VTa2NbC4 (I-4m2)

This crystal was modelled from TiTa2NbC4 (I-4m2; itself made from TaC by substitution) by replacing Ti by V.

PBEsol: plane-wave DFT (our DFT code), gave the structure
PET-OMat-S: machine-learned potential, relaxed for itself
r2SCAN: meta-GGA DFT (our DFT code), relaxed for itself
optB86b-vdW: plane-wave DFT (VASP), relaxed for itself

Computing times, on virtual CPUs of a shared Intel Xeon (Granite Rapids) server
Method | k-points | One run
PBEsol (our DFT code) | 11×11×11 | 98 s on 1 CPU
optB86b-vdW (VASP) | 11×11×11 | not given
r2SCAN (our DFT code) | 11×11×11 | 2.8 min on 1 CPU
PET-OMat-S | n/a | under 1 s on 1 CPU
One run is the wall time to compute the 8-atom cell from scratch, at fixed geometry with those k-points, plus any analysis of its bands, orbitals and charges, which differs between methods.

The density of states is a broadened average over interpolated bands, and can be 20% or more from the value at the Fermi level itself. The formation energy's elemental references include diamond-cubic C.

Tetragonal, I-4m2 (No. 119), with a = 4.383 Å, c = 8.750 Å
C 4e (0, 0, 0.253), 4f (0, 1/2, 0.001)
V 2b (0, 0, 1/2)
Nb 2d (1/2, 0, 1/4)
Ta 2a (0, 0, 0), 2c (0, 1/2, 1/4)

At 0 K, PBEsol finds an imaginary vibration in a supercell of 216 atoms, which may only come from too few k-points, though r2SCAN finds no imaginary vibration at the zone centre.

Property | PBEsol | PET-OMat-S | r2SCAN | optB86b-vdW
Formation energy (eV/atom) | −0.597 | −0.538 | −0.660 | n/a
Volume per atom (Å³) | 10.51 | 10.83 | 10.70 | 10.74
Bulk modulus (GPa) | 329 | 293 | 322 | n/a
Density of states at E_F (states/eV per atom) | 0.43 | n/a | 0.42 | 0.45
Shear modulus (GPa) | 217 | 173 | 216 | n/a
Debye temperature from elasticity (K) | 671 | 604 | 670 | n/a
Highest phonon at Γ (cm⁻¹) | 685 | 674 | 674 | n/a

It has no band gap in PBEsol, and the states at the Fermi level are mainly V d and Ta d.